Relaxed structures: Y3Ti3Al2C2

In Y3Ti3Al2C2, one Al atom in 6 (12-fold site) was replaced by Zn or In. All runs used one cell of 30 atoms, in which the atoms and the lattice relaxed.

Y3Ti3Al2C2 (Cmm2), relaxed in PBE:
{"group": "Cmm2", "cell": {"a": 6.415, "b": 6.417, "c": 9.121}, "sites": [["Al", "2a", 0, 0, 0.0222], ["Al", "2a", 0, 0, 0.463], ["C", "2b", 0, 0.5, 0.2357], ["C", "2b", 0, 0.5, 0.7852], ["Ti", "2b", 0, 0.5, 0.0115], ["Ti", "4c", 0.25, 0.25, 0.2335], ["Y", "2b", 0, 0.5, 0.4887], ["Y", "4c", 0.25, 0.25, 0.7633]]}

Zn substituting for Al (12-fold site) in Y3Ti3Al2C2 (Cmm2), 1 in 6, relaxed in PBE:
{"group": "Cmm2", "cell": {"a": 6.416, "b": 19.249, "c": 9.117}, "sites": [["Al", "2a", 0, 0, 0.4618], ["Al", "4e", 0, 0.3332, 0.0222], ["Al", "4e", 0, 0.3334, 0.4625], ["C", "2b", 0, 0.5, 0.2353], ["C", "2b", 0, 0.5, 0.7845], ["C", "4e", 0, 0.1659, 0.2352], ["C", "4e", 0, 0.1668, 0.7848], ["Ti", "2b", 0, 0.5, 0.0113], ["Ti", "4c", 0.25, 0.25, 0.2335], ["Ti", "4e", 0, 0.1686, 0.011], ["Ti", "8f", 0.2495, 0.4164, 0.2332], ["Y", "2b", 0, 0.5, 0.4893], ["Y", "4c", 0.25, 0.25, 0.7613], ["Y", "4e", 0, 0.1661, 0.4886], ["Y", "8f", 0.2497, 0.0834, 0.7655], ["Zn", "2a", 0, 0, 0.0247]]}

In substituting for Al (12-fold site) in Y3Ti3Al2C2 (Cmm2), 1 in 6, relaxed in PBE:
{"group": "Cmm2", "cell": {"a": 6.427, "b": 19.277, "c": 9.141}, "sites": [["Al", "2a", 0, 0, 0.4624], ["Al", "4e", 0, 0.3332, 0.4647], ["Al", "4e", 0, 0.3337, 0.0214], ["C", "2b", 0, 0.5, 0.235], ["C", "2b", 0, 0.5, 0.7846], ["C", "4e", 0, 0.1663, 0.2357], ["C", "4e", 0, 0.1664, 0.7851], ["In", "2a", 0, 0, 0.021], ["Ti", "2b", 0, 0.5, 0.0111], ["Ti", "4c", 0.25, 0.25, 0.2333], ["Ti", "4e", 0, 0.1686, 0.0114], ["Ti", "8f", 0.2456, 0.4146, 0.2371], ["Y", "2b", 0, 0.5, 0.488], ["Y", "4c", 0.25, 0.25, 0.7641], ["Y", "4e", 0, 0.1672, 0.4887], ["Y", "8f", 0.2483, 0.416, 0.7602]]}
